Relaxed structures: PbCdTe2

In PbCdTe2, every Cd atom was replaced by Zn or Hg. Each began in the structure of PbCdTe2, and the atoms and the lattice relaxed within its symmetry.

PbCdTe2 (P3m1), unstable to distortion according to a learned potential, relaxed in PBE (GPAW):
{"group": "P3m1", "cell": {"a": 4.673, "c": 8.793}, "sites": [["Cd", "1b", "1/3", "2/3", 0.0032], ["Pb", "1c", "2/3", "1/3", 0.5088], ["Te", "1b", "1/3", "2/3", 0.337], ["Te", "1c", "2/3", "1/3", 0.901]]}

PbCdTe2 (P3m1), unstable to distortion according to a learned potential, relaxed in PBE+D3 (CP2K):
{"group": "P3m1", "cell": {"a": 4.609, "c": 8.815}, "sites": [["Cd", "1b", "1/3", "2/3", 0.0049], ["Pb", "1c", "2/3", "1/3", 0.5114], ["Te", "1b", "1/3", "2/3", 0.3341], ["Te", "1c", "2/3", "1/3", 0.8996]]}

PbZnTe2 (P3m1), unstable to distortion according to a learned potential, relaxed in PBE (GPAW):
{"group": "P3m1", "cell": {"a": 4.415, "c": 8.884}, "sites": [["Pb", "1c", "2/3", "1/3", 0.5076], ["Te", "1b", "1/3", "2/3", 0.3199], ["Te", "1c", "2/3", "1/3", 0.918], ["Zn", "1b", "1/3", "2/3", 0.0045]]}

PbZnTe2 (P3m1), unstable to distortion according to a learned potential, relaxed in PBE+D3 (CP2K):
{"group": "P3m1", "cell": {"a": 4.382, "c": 8.821}, "sites": [["Pb", "1c", "2/3", "1/3", 0.511], ["Te", "1b", "1/3", "2/3", 0.3186], ["Te", "1c", "2/3", "1/3", 0.9156], ["Zn", "1b", "1/3", "2/3", 0.0048]]}

PbHgTe2 (P3m1), unstable to distortion according to a learned potential, relaxed in PBE (GPAW):
{"group": "P3m1", "cell": {"a": 4.686, "c": 8.873}, "sites": [["Hg", "1b", "1/3", "2/3", 0.0019], ["Pb", "1c", "2/3", "1/3", 0.5081], ["Te", "1b", "1/3", "2/3", 0.3387], ["Te", "1c", "2/3", "1/3", 0.9013]]}

PbHgTe2 (P3m1), unstable to distortion according to a learned potential, relaxed in PBE+D3 (CP2K):
{"group": "P3m1", "cell": {"a": 4.617, "c": 8.869}, "sites": [["Hg", "1b", "1/3", "2/3", 0.0046], ["Pb", "1c", "2/3", "1/3", 0.511], ["Te", "1b", "1/3", "2/3", 0.3355], ["Te", "1c", "2/3", "1/3", 0.8989]]}

PbZnTe2 (P3m1), held on the lattice of PbCdTe2, relaxed in PBE (GPAW):
{"group": "P3m1", "cell": {"a": 4.673, "c": 8.793}, "sites": [["Pb", "1c", "2/3", "1/3", 0.501], ["Te", "1b", "1/3", "2/3", 0.3251], ["Te", "1c", "2/3", "1/3", 0.9216], ["Zn", "1b", "1/3", "2/3", 0.0022]]}

PbZnTe2 (P3m1), held on the lattice of PbCdTe2, relaxed in PBE+D3 (CP2K):
{"group": "P3m1", "cell": {"a": 4.609, "c": 8.816}, "sites": [["Pb", "1c", "2/3", "1/3", 0.5038], ["Te", "1b", "1/3", "2/3", 0.3224], ["Te", "1c", "2/3", "1/3", 0.9205], ["Zn", "1b", "1/3", "2/3", 0.0034]]}
